Ca4H3F5 (P-43m)

This crystal was built from CaF2 (Fm-3m) by replacing 37.5% of the F by H in an ordered pattern.

HSE06: hybrid DFT (VASP), gave the structure
r2SCAN: meta-GGA DFT (VASP), relaxed for itself
r2SCAN+rVV10: meta-GGA DFT (VASP), at the HSE06 geometry
TM: meta-GGA DFT (VASP), relaxed for itself

Computing times, on virtual CPUs of a shared Intel Xeon server
Method | k-points | One run
HSE06 (VASP) | 3×3×3 | 8.5 min on 2 CPUs
r2SCAN (VASP) | 4×4×4 | 2.5 min on 1 CPU
r2SCAN+rVV10 (VASP) | 4×4×4 | 7.2 min on 1 CPU
TM (VASP) | 4×4×4 | 4.2 min on 2 CPUs
r2SCAN0 (VASP) | 3×3×3 | 5.6 min on 2 CPUs
HSE06+BSE (VASP) | 4×4×4 | 10 min on 16 CPUs
One run is the wall time to compute the 12-atom cell from scratch, at fixed geometry with those k-points, plus any analysis of its bands, orbitals and charges, which differs between methods. Semilocal runs correct the energies, forces and stresses of HSE06 (VASP) for a coarse k-mesh, and a single run's time leaves them out. The time of a method with +BSE in its name includes its semilocal bands and screening, but not the run whose gap it borrows.

Optical values are for the mean permittivity over polarisations, from direct transitions, broadened by 0.1 eV or more, and lack excitons, local fields and phonons. They have a k-mesh of their own (10×10×10), which can leave them a few per cent off. For HSE06 they come from its own bands, often on a coarser mesh. The onset of absorption is not the band gap. In tests on known crystals, it was typically 23% too low in PBEsol and 8% too low in r2SCAN, but 9% too high with the hybrid HSE06. In tests on transparent crystals, the index at 589 nm was typically 11% too high in PBEsol and 6% too high in r2SCAN, and 3 or 4% off with the hybrid HSE06. In tests on known crystals, the index and extinction at 193 nm were typically 0.1 off, and at times 0.6. A method whose gap is too narrow can find absorption in a crystal that is really transparent at that wavelength. TM is Tao and Mo's meta-GGA, which comes from an expansion of the density matrix. TM typically makes a semiconductor's gap 1.0 eV too narrow. The HSE06 k-mesh is coarse, which can put its gap about 0.05 eV off.

{"space_group": "P-43m (No. 215)", "abc_angstrom": [5.46, 5.46, 5.46], "angles": [90, 90, 90], "sites": [["F", "3d", 0, 0, 0.5], ["F", "1b", 0.5, 0.5, 0.5], ["H", "3c", 0, 0.5, 0.5], ["F", "1a", 0, 0, 0], ["Ca", "4e", 0.2498, 0.2498, 0.7502]]}

Ca has 5 F at 2.36 to 2.37 and 3 H at 2.36 Å.

At 0 K, PBEsol in the program GPAW finds no imaginary vibration at the zone centre. Its HSE06 energy of mixing from CaF2 and CaH2 in the Fm-3m structure is +9 meV/atom.

Property | HSE06 | r2SCAN | r2SCAN+rVV10 | TM
Band gap (eV) | 6.35 | 5.35 | 5.28 | 4.80
Formation energy (eV/atom) | −2.768 | −2.897 | n/a | −2.749
Volume per atom (Å³) | 13.57 | 13.42 | n/a | 13.35
Onset of strong absorption (10 per μm), in eV | 6.77 | 5.74 | 5.66 | 5.20
Reflectance at 589 nm (%) | 4.8 | 5.7 | 5.8 | 6.6
Refractive index at 589 nm | 1.56 | 1.63 | 1.63 | 1.69
Extinction coefficient at 193 nm | 0.00 | 0.43 | 0.32 | 0.25

In HSE06 the gap is indirect. Excitons were added by the Bethe-Salpeter equation (HSE06+BSE, in VASP), on r2SCAN bands moved rigidly to the gap of HSE06. A supercell's folded zone can make an indirect gap and its exciton count as direct. In tests, such excitons' binding energies lay 10 to 90% above those of published calculations. The ions are held still. In a polar crystal their screening weakens the real binding, at times severalfold if it is well under 1 eV. The equation's k-mesh and limited bands can put its refractive index 5% off, or 10% near the absorption edge. HSE06's gap is often 1 to 3 eV too narrow in a wide-gap crystal, and about 1 eV in a thin film, which puts the excitons too low by as much, and an index up to 15% too high. In HSE06+BSE, the lowest direct exciton's binding energy is 2.08 eV, the lowest bright exciton's energy is 4.73 eV, the onset of strong absorption is 4.52 eV and the mean refractive index at 589 nm is 1.72. The binding energy counts from the smallest direct gap, and that exciton is dark or weak.